Relaxed structures: C8H26Ga2N4

In C8H26Ga2N4, every Ga atom was replaced by B, Al or In. Each began in the structure of C8H26Ga2N4, and the atoms and the lattice relaxed within its symmetry.

C8H26Ga2N4 (P-1), relaxed in rVV10 (our DFT code):
{"group": "P-1", "cell": {"a": 6.055, "b": 6.894, "c": 8.559, "alpha": 80.76, "beta": 73.78, "gamma": 76.94}, "sites": [["C", "2i", 0.089, 0.2487, 0.334], ["C", "2i", 0.289, 0.7564, 0.2167], ["C", "2i", 0.2935, 0.3473, 0.895], ["C", "2i", 0.419, 0.2591, 0.4346], ["Ga", "2i", 0.4414, 0.9116, 0.8721], ["H", "2i", 0.0014, 0.4029, 0.3637], ["H", "2i", 0.0189, 0.1464, 0.4416], ["H", "2i", 0.0309, 0.2192, 0.231], ["H", "2i", 0.1315, 0.8668, 0.2037], ["H", "2i", 0.1328, 0.3017, 0.9738], ["H", "2i", 0.1777, 0.9252, 0.8772], ["H", "2i", 0.2683, 0.6083, 0.1963], ["H", "2i", 0.2723, 0.3825, 0.7692], ["H", "2i", 0.3035, 0.7477, 0.3431], ["H", "2i", 0.3137, 0.4853, 0.9348], ["H", "2i", 0.3474, 0.4137, 0.4685], ["H", "2i", 0.3619, 0.1566, 0.5459], ["H", "2i", 0.389, 0.7628, 0.5947], ["N", "2i", 0.3416, 0.2257, 0.2966], ["N", "2i", 0.4994, 0.1851, 0.9018]]}

C8H26Ga2N4 (P-1), relaxed in r2SCAN+rVV10 (our DFT code):
{"group": "P-1", "cell": {"a": 6.069, "b": 6.837, "c": 8.511, "alpha": 80.96, "beta": 73.89, "gamma": 77.19}, "sites": [["C", "2i", 0.0945, 0.2495, 0.3315], ["C", "2i", 0.2913, 0.7596, 0.2168], ["C", "2i", 0.2967, 0.3443, 0.8932], ["C", "2i", 0.4224, 0.2589, 0.43], ["Ga", "2i", 0.4428, 0.911, 0.8751], ["H", "2i", 0.0106, 0.4037, 0.3633], ["H", "2i", 0.0247, 0.1461, 0.438], ["H", "2i", 0.0342, 0.2232, 0.2286], ["H", "2i", 0.135, 0.8693, 0.2036], ["H", "2i", 0.1361, 0.299, 0.97], ["H", "2i", 0.1828, 0.9232, 0.8803], ["H", "2i", 0.2707, 0.6106, 0.1973], ["H", "2i", 0.279, 0.379, 0.7667], ["H", "2i", 0.3063, 0.7526, 0.3428], ["H", "2i", 0.3156, 0.4829, 0.9337], ["H", "2i", 0.3519, 0.4141, 0.4631], ["H", "2i", 0.3663, 0.1573, 0.5419], ["H", "2i", 0.3871, 0.7628, 0.5998], ["N", "2i", 0.3449, 0.2237, 0.2931], ["N", "2i", 0.4994, 0.1826, 0.9018]]}

C8H26B2N4 (P-1), relaxed in HSE06+D3 (VASP):
{"group": "P-1", "cell": {"a": 5.952, "b": 6.525, "c": 8.211, "alpha": 85.53, "beta": 72.72, "gamma": 76.83}, "sites": [["B", "2i", 0.4817, 0.9072, 0.8944], ["C", "2i", 0.0914, 0.2653, 0.298], ["C", "2i", 0.2754, 0.7908, 0.1977], ["C", "2i", 0.3008, 0.308, 0.8865], ["C", "2i", 0.4323, 0.2641, 0.3881], ["H", "2i", 0.0125, 0.4298, 0.3365], ["H", "2i", 0.0196, 0.1676, 0.4084], ["H", "2i", 0.0211, 0.2355, 0.1963], ["H", "2i", 0.1154, 0.8934, 0.1761], ["H", "2i", 0.1313, 0.2637, 0.952], ["H", "2i", 0.2685, 0.8003, 0.3313], ["H", "2i", 0.2765, 0.9168, 0.8934], ["H", "2i", 0.2771, 0.6288, 0.1714], ["H", "2i", 0.301, 0.4611, 0.9311], ["H", "2i", 0.3148, 0.3217, 0.7507], ["H", "2i", 0.3606, 0.4273, 0.4316], ["H", "2i", 0.372, 0.7643, 0.6487], ["H", "2i", 0.3743, 0.1627, 0.4994], ["N", "2i", 0.3503, 0.2262, 0.2472], ["N", "2i", 0.4947, 0.8511, 0.0874]]}

C8H26B2N4 (P-1), relaxed in rVV10 (our DFT code):
{"group": "P-1", "cell": {"a": 5.922, "b": 6.512, "c": 8.198, "alpha": 85.08, "beta": 73.14, "gamma": 76.79}, "sites": [["B", "2i", 0.4798, 0.9064, 0.8919], ["C", "2i", 0.0874, 0.263, 0.2991], ["C", "2i", 0.2722, 0.7868, 0.2002], ["C", "2i", 0.2973, 0.3146, 0.8854], ["C", "2i", 0.4306, 0.265, 0.3937], ["H", "2i", 0.0057, 0.4282, 0.3379], ["H", "2i", 0.0171, 0.1621, 0.4099], ["H", "2i", 0.0178, 0.2323, 0.1957], ["H", "2i", 0.1108, 0.8902, 0.1767], ["H", "2i", 0.1266, 0.27, 0.9524], ["H", "2i", 0.2664, 0.7979, 0.3345], ["H", "2i", 0.2731, 0.917, 0.8897], ["H", "2i", 0.2746, 0.6229, 0.1753], ["H", "2i", 0.3001, 0.4683, 0.9299], ["H", "2i", 0.3093, 0.3291, 0.7488], ["H", "2i", 0.3558, 0.4294, 0.4366], ["H", "2i", 0.3711, 0.1616, 0.5055], ["H", "2i", 0.3721, 0.7625, 0.6411], ["N", "2i", 0.3497, 0.2267, 0.2495], ["N", "2i", 0.4947, 0.8483, 0.088]]}

C8H26B2N4 (P-1), relaxed in r2SCAN+D3(BJ) (our DFT code):
{"group": "P-1", "cell": {"a": 5.935, "b": 6.484, "c": 8.196, "alpha": 85.13, "beta": 73.1, "gamma": 77.02}, "sites": [["B", "2i", 0.4794, 0.906, 0.8944], ["C", "2i", 0.0924, 0.2644, 0.2956], ["C", "2i", 0.2753, 0.7895, 0.2009], ["C", "2i", 0.3001, 0.3121, 0.885], ["C", "2i", 0.4321, 0.2654, 0.3889], ["H", "2i", 0.013, 0.4288, 0.3351], ["H", "2i", 0.0222, 0.2355, 0.1931], ["H", "2i", 0.0225, 0.1633, 0.4052], ["H", "2i", 0.1155, 0.8925, 0.1783], ["H", "2i", 0.1306, 0.2666, 0.9495], ["H", "2i", 0.2715, 0.8011, 0.3339], ["H", "2i", 0.2741, 0.915, 0.8929], ["H", "2i", 0.2764, 0.6261, 0.1769], ["H", "2i", 0.3021, 0.4648, 0.9309], ["H", "2i", 0.3145, 0.3283, 0.749], ["H", "2i", 0.3585, 0.429, 0.4319], ["H", "2i", 0.3724, 0.7618, 0.6456], ["H", "2i", 0.3726, 0.1619, 0.4996], ["N", "2i", 0.352, 0.2279, 0.2456], ["N", "2i", 0.4952, 0.8498, 0.0883]]}

C8H26B2N4 (P-1), relaxed in r2SCAN+rVV10 (our DFT code):
{"group": "P-1", "cell": {"a": 5.928, "b": 6.461, "c": 8.191, "alpha": 85.2, "beta": 73.14, "gamma": 77.07}, "sites": [["B", "2i", 0.4792, 0.9052, 0.8945], ["C", "2i", 0.0918, 0.2654, 0.2956], ["C", "2i", 0.2756, 0.7891, 0.2017], ["C", "2i", 0.2992, 0.3129, 0.885], ["C", "2i", 0.4315, 0.2663, 0.3895], ["H", "2i", 0.0121, 0.4305, 0.3355], ["H", "2i", 0.0213, 0.2363, 0.193], ["H", "2i", 0.0221, 0.1635, 0.4054], ["H", "2i", 0.1153, 0.8925, 0.1791], ["H", "2i", 0.1294, 0.2672, 0.9498], ["H", "2i", 0.2724, 0.8014, 0.3347], ["H", "2i", 0.2734, 0.9137, 0.893], ["H", "2i", 0.2766, 0.6248, 0.1779], ["H", "2i", 0.3014, 0.4664, 0.9308], ["H", "2i", 0.3134, 0.3287, 0.7488], ["H", "2i", 0.3573, 0.4305, 0.4331], ["H", "2i", 0.3717, 0.1619, 0.5001], ["H", "2i", 0.3726, 0.7606, 0.6447], ["N", "2i", 0.3517, 0.2292, 0.2457], ["N", "2i", 0.4956, 0.8494, 0.0884]]}

C8H26Al2N4 (P-1), relaxed in HSE06+D3 (VASP):
{"group": "P-1", "cell": {"a": 6.07, "b": 6.835, "c": 8.552, "alpha": 81.91, "beta": 73.59, "gamma": 77.46}, "sites": [["Al", "2i", 0.4568, 0.9112, 0.8759], ["C", "2i", 0.0886, 0.2499, 0.3337], ["C", "2i", 0.291, 0.3359, 0.8963], ["C", "2i", 0.2932, 0.7593, 0.2065], ["C", "2i", 0.4203, 0.2566, 0.4261], ["H", "2i", 0.0133, 0.4074, 0.3598], ["H", "2i", 0.0134, 0.1563, 0.4433], ["H", "2i", 0.0242, 0.2185, 0.2347], ["H", "2i", 0.1306, 0.29, 0.9728], ["H", "2i", 0.1359, 0.8656, 0.1927], ["H", "2i", 0.1921, 0.919, 0.8789], ["H", "2i", 0.2748, 0.3646, 0.7705], ["H", "2i", 0.2768, 0.6102, 0.1836], ["H", "2i", 0.3019, 0.7526, 0.3331], ["H", "2i", 0.3053, 0.4777, 0.9349], ["H", "2i", 0.3584, 0.1647, 0.5405], ["H", "2i", 0.3585, 0.4149, 0.4534], ["H", "2i", 0.3889, 0.7726, 0.604], ["N", "2i", 0.3396, 0.2125, 0.2941], ["N", "2i", 0.496, 0.1794, 0.9071]]}

C8H26Al2N4 (P-1), relaxed in rVV10 (our DFT code):
{"group": "P-1", "cell": {"a": 6.041, "b": 6.82, "c": 8.528, "alpha": 81.31, "beta": 73.98, "gamma": 77.18}, "sites": [["Al", "2i", 0.4526, 0.9117, 0.874], ["C", "2i", 0.0866, 0.2493, 0.3361], ["C", "2i", 0.2885, 0.3439, 0.8949], ["C", "2i", 0.2902, 0.7554, 0.2103], ["C", "2i", 0.4221, 0.2558, 0.432], ["H", "2i", 0.0093, 0.408, 0.363], ["H", "2i", 0.0122, 0.1525, 0.4463], ["H", "2i", 0.0224, 0.219, 0.2353], ["H", "2i", 0.1272, 0.2985, 0.9734], ["H", "2i", 0.1317, 0.8648, 0.1966], ["H", "2i", 0.1858, 0.9207, 0.8758], ["H", "2i", 0.2694, 0.3745, 0.7682], ["H", "2i", 0.273, 0.6055, 0.1869], ["H", "2i", 0.3017, 0.7466, 0.3378], ["H", "2i", 0.3065, 0.4858, 0.9329], ["H", "2i", 0.3564, 0.415, 0.4598], ["H", "2i", 0.3605, 0.1603, 0.5468], ["H", "2i", 0.3853, 0.772, 0.5972], ["N", "2i", 0.3414, 0.2127, 0.297], ["N", "2i", 0.4962, 0.1822, 0.9057]]}

C8H26In2N4 (P-1), relaxed in HSE06+D3 (VASP):
{"group": "P-1", "cell": {"a": 6.193, "b": 7.15, "c": 8.805, "alpha": 79.29, "beta": 73.36, "gamma": 77.31}, "sites": [["C", "2i", 0.0905, 0.2515, 0.3441], ["C", "2i", 0.2973, 0.7485, 0.2203], ["C", "2i", 0.3023, 0.3487, 0.8951], ["C", "2i", 0.4057, 0.2577, 0.4449], ["H", "2i", 0.0052, 0.3952, 0.3791], ["H", "2i", 0.0192, 0.1448, 0.4432], ["H", "2i", 0.036, 0.2358, 0.2405], ["H", "2i", 0.1457, 0.8592, 0.2162], ["H", "2i", 0.1457, 0.3038, 0.9736], ["H", "2i", 0.1466, 0.9239, 0.8737], ["H", "2i", 0.2651, 0.6124, 0.1984], ["H", "2i", 0.2764, 0.391, 0.7745], ["H", "2i", 0.319, 0.7257, 0.3419], ["H", "2i", 0.325, 0.4783, 0.9344], ["H", "2i", 0.3337, 0.4032, 0.48], ["H", "2i", 0.3513, 0.1542, 0.5523], ["H", "2i", 0.408, 0.7586, 0.5819], ["In", "2i", 0.4296, 0.9122, 0.8654], ["N", "2i", 0.3347, 0.2308, 0.3101], ["N", "2i", 0.4996, 0.1929, 0.8971]]}

C8H26In2N4 (P-1), relaxed in rVV10 (our DFT code):
{"group": "P-1", "cell": {"a": 6.098, "b": 7.171, "c": 8.795, "alpha": 78.39, "beta": 73.33, "gamma": 77.31}, "sites": [["C", "2i", 0.0847, 0.2522, 0.3457], ["C", "2i", 0.293, 0.7427, 0.2252], ["C", "2i", 0.2967, 0.3552, 0.8951], ["C", "2i", 0.4061, 0.2569, 0.4502], ["H", "2i", 0.0056, 0.6054, 0.6172], ["H", "2i", 0.0152, 0.1409, 0.4451], ["H", "2i", 0.0311, 0.238, 0.2402], ["H", "2i", 0.1318, 0.9203, 0.8736], ["H", "2i", 0.1383, 0.3086, 0.9767], ["H", "2i", 0.1397, 0.8559, 0.2217], ["H", "2i", 0.2586, 0.6071, 0.2029], ["H", "2i", 0.267, 0.3996, 0.774], ["H", "2i", 0.3184, 0.7163, 0.3474], ["H", "2i", 0.3238, 0.4841, 0.9335], ["H", "2i", 0.3264, 0.3993, 0.4902], ["H", "2i", 0.3542, 0.1456, 0.556], ["H", "2i", 0.4041, 0.7546, 0.577], ["In", "2i", 0.4227, 0.9142, 0.8629], ["N", "2i", 0.3346, 0.2377, 0.3112], ["N", "2i", 0.4989, 0.1971, 0.8953]]}

C8H26In2N4 (P-1), relaxed in r2SCAN+D3(BJ) (our DFT code):
{"group": "P-1", "cell": {"a": 6.163, "b": 7.102, "c": 8.761, "alpha": 78.9, "beta": 73.51, "gamma": 77.44}, "sites": [["C", "2i", 0.092, 0.2533, 0.3452], ["C", "2i", 0.2976, 0.747, 0.2239], ["C", "2i", 0.301, 0.3529, 0.8942], ["C", "2i", 0.4105, 0.2563, 0.4465], ["H", "2i", 0.0084, 0.3982, 0.38], ["H", "2i", 0.0206, 0.1459, 0.4456], ["H", "2i", 0.0364, 0.238, 0.2413], ["H", "2i", 0.1412, 0.9192, 0.8749], ["H", "2i", 0.1442, 0.3077, 0.9741], ["H", "2i", 0.1468, 0.8598, 0.22], ["H", "2i", 0.2634, 0.6103, 0.2028], ["H", "2i", 0.2741, 0.3958, 0.773], ["H", "2i", 0.3227, 0.7235, 0.3454], ["H", "2i", 0.327, 0.4827, 0.9327], ["H", "2i", 0.3392, 0.4022, 0.482], ["H", "2i", 0.355, 0.1506, 0.5543], ["H", "2i", 0.4024, 0.7613, 0.5804], ["In", "2i", 0.4251, 0.9124, 0.8656], ["N", "2i", 0.3379, 0.2319, 0.3103], ["N", "2i", 0.4984, 0.1944, 0.8962]]}

C8H26In2N4 (P-1), relaxed in r2SCAN+rVV10 (our DFT code):
{"group": "P-1", "cell": {"a": 6.149, "b": 7.082, "c": 8.747, "alpha": 78.83, "beta": 73.53, "gamma": 77.49}, "sites": [["C", "2i", 0.0918, 0.2536, 0.345], ["C", "2i", 0.2966, 0.7468, 0.2244], ["C", "2i", 0.3012, 0.3543, 0.8941], ["C", "2i", 0.4109, 0.2566, 0.4468], ["H", "2i", 0.0079, 0.399, 0.38], ["H", "2i", 0.0201, 0.1455, 0.4456], ["H", "2i", 0.036, 0.2384, 0.2407], ["H", "2i", 0.1395, 0.9193, 0.8749], ["H", "2i", 0.1437, 0.3091, 0.9741], ["H", "2i", 0.1458, 0.8606, 0.2205], ["H", "2i", 0.2615, 0.6098, 0.2034], ["H", "2i", 0.2744, 0.3978, 0.7724], ["H", "2i", 0.3222, 0.7228, 0.3462], ["H", "2i", 0.328, 0.4844, 0.9327], ["H", "2i", 0.3388, 0.4029, 0.4825], ["H", "2i", 0.3553, 0.15, 0.5549], ["H", "2i", 0.4015, 0.7606, 0.5802], ["In", "2i", 0.4243, 0.9126, 0.8656], ["N", "2i", 0.3382, 0.2323, 0.3102], ["N", "2i", 0.4986, 0.195, 0.8961]]}
